Relaxed structures: TiMn2Al

In TiMn2Al, one Mn atom in 16 was replaced by Co, Cu or Re. All runs used one cell of 32 atoms, in which the atoms and the lattice relaxed.

TiMn2Al (P4/mmm), spin-polarized, relaxed in r2SCAN (doubtful):
{"group": "P4/mmm", "cell": {"a": 4.121, "c": 3.212}, "sites": [["Al", "1c", 0.5, 0.5, 0], ["Mn", "2e", 0, 0.5, 0.5], ["Ti", "1a", 0, 0, 0]]}

Co substituting for Mn in TiMn2Al (P4/mmm), 1 in 16, spin-polarized, relaxed in PBEsol:
{"group": "Immm", "cell": {"a": 8.132, "b": 8.171, "c": 12.164}, "sites": [["Al", "8m", 0.2475, 0, 0.1219], ["Al", "8m", 0.25, 0.5, 0.1258], ["Co", "2a", 0, 0, 0], ["Mn", "2b", 0, 0.5, 0.5], ["Mn", "2c", 0, 0, 0.5], ["Mn", "2d", 0, 0.5, 0], ["Mn", "4i", 0, 0, 0.2491], ["Mn", "4j", 0, 0.5, 0.2509], ["Mn", "8k", 0.25, 0.25, 0.25], ["Mn", "8n", 0.2482, 0.2474, 0.5], ["Ti", "8l", 0, 0.2503, 0.375], ["Ti", "8l", 0, 0.2512, 0.1245]]}

Co substituting for Mn in TiMn2Al (P4/mmm), 1 in 16, spin-polarized, relaxed in r2SCAN (doubtful):
{"group": "Immm", "cell": {"a": 8.231, "b": 8.275, "c": 12.782}, "sites": [["Al", "8m", 0.2467, 0.5, 0.1221], ["Al", "8m", 0.2491, 0, 0.1259], ["Co", "2d", 0, 0.5, 0], ["Mn", "2a", 0, 0, 0], ["Mn", "2b", 0, 0.5, 0.5], ["Mn", "2c", 0, 0, 0.5], ["Mn", "4i", 0, 0, 0.2507], ["Mn", "4j", 0, 0.5, 0.2502], ["Mn", "8k", 0.25, 0.25, 0.25], ["Mn", "8n", 0.2488, 0.2522, 0.5], ["Ti", "8l", 0, 0.2495, 0.3748], ["Ti", "8l", 0, 0.251, 0.1244]]}

Cu substituting for Mn in TiMn2Al (P4/mmm), 1 in 16, spin-polarized, relaxed in PBEsol:
{"group": "Immm", "cell": {"a": 8.119, "b": 8.184, "c": 12.226}, "sites": [["Al", "8m", 0.2497, 0, 0.3751], ["Al", "8m", 0.2498, 0, 0.1255], ["Cu", "2d", 0, 0.5, 0], ["Mn", "2a", 0, 0, 0], ["Mn", "2b", 0, 0.5, 0.5], ["Mn", "2c", 0, 0, 0.5], ["Mn", "4i", 0, 0, 0.2503], ["Mn", "4j", 0, 0.5, 0.2509], ["Mn", "8k", 0.25, 0.25, 0.25], ["Mn", "8n", 0.2488, 0.2517, 0.5], ["Ti", "8l", 0, 0.2441, 0.1268], ["Ti", "8l", 0, 0.2491, 0.3753]]}

Cu substituting for Mn in TiMn2Al (P4/mmm), 1 in 16, spin-polarized, relaxed in r2SCAN (doubtful):
{"group": "Immm", "cell": {"a": 8.266, "b": 8.354, "c": 12.668}, "sites": [["Al", "8m", 0.2481, 0, 0.1232], ["Al", "8m", 0.2494, 0.5, 0.1256], ["Cu", "2a", 0, 0, 0], ["Mn", "2b", 0, 0.5, 0.5], ["Mn", "2c", 0, 0, 0.5], ["Mn", "2d", 0, 0.5, 0], ["Mn", "4i", 0, 0, 0.2509], ["Mn", "4j", 0, 0.5, 0.2501], ["Mn", "8k", 0.25, 0.25, 0.25], ["Mn", "8n", 0.2486, 0.2477, 0.5], ["Ti", "8l", 0, 0.2513, 0.3754], ["Ti", "8l", 0, 0.2536, 0.1261]]}

Re substituting for Mn in TiMn2Al (P4/mmm), 1 in 16, spin-polarized, relaxed in PBEsol:
{"group": "Immm", "cell": {"a": 8.178, "b": 8.189, "c": 12.297}, "sites": [["Al", "8l", 0, 0.2498, 0.3749], ["Al", "8l", 0, 0.2527, 0.127], ["Mn", "2b", 0, 0.5, 0.5], ["Mn", "2c", 0, 0, 0.5], ["Mn", "2d", 0, 0.5, 0], ["Mn", "4i", 0, 0, 0.2504], ["Mn", "4j", 0, 0.5, 0.2497], ["Mn", "8k", 0.25, 0.25, 0.25], ["Mn", "8n", 0.2494, 0.2475, 0.5], ["Re", "2a", 0, 0, 0], ["Ti", "8m", 0.2476, 0.5, 0.3742], ["Ti", "8m", 0.2496, 0, 0.3748]]}

Re substituting for Mn in TiMn2Al (P4/mmm), 1 in 16, spin-polarized, relaxed in r2SCAN (doubtful):
{"group": "Immm", "cell": {"a": 8.27, "b": 8.278, "c": 12.891}, "sites": [["Al", "8l", 0, 0.2503, 0.1256], ["Al", "8l", 0, 0.2503, 0.3745], ["Mn", "2b", 0, 0.5, 0.5], ["Mn", "2c", 0, 0, 0.5], ["Mn", "2d", 0, 0.5, 0], ["Mn", "4i", 0, 0, 0.2493], ["Mn", "4j", 0, 0.5, 0.2486], ["Mn", "8k", 0.25, 0.25, 0.25], ["Mn", "8n", 0.2484, 0.2483, 0.5], ["Re", "2a", 0, 0, 0], ["Ti", "8m", 0.2492, 0.5, 0.375], ["Ti", "8m", 0.2495, 0, 0.3745]]}
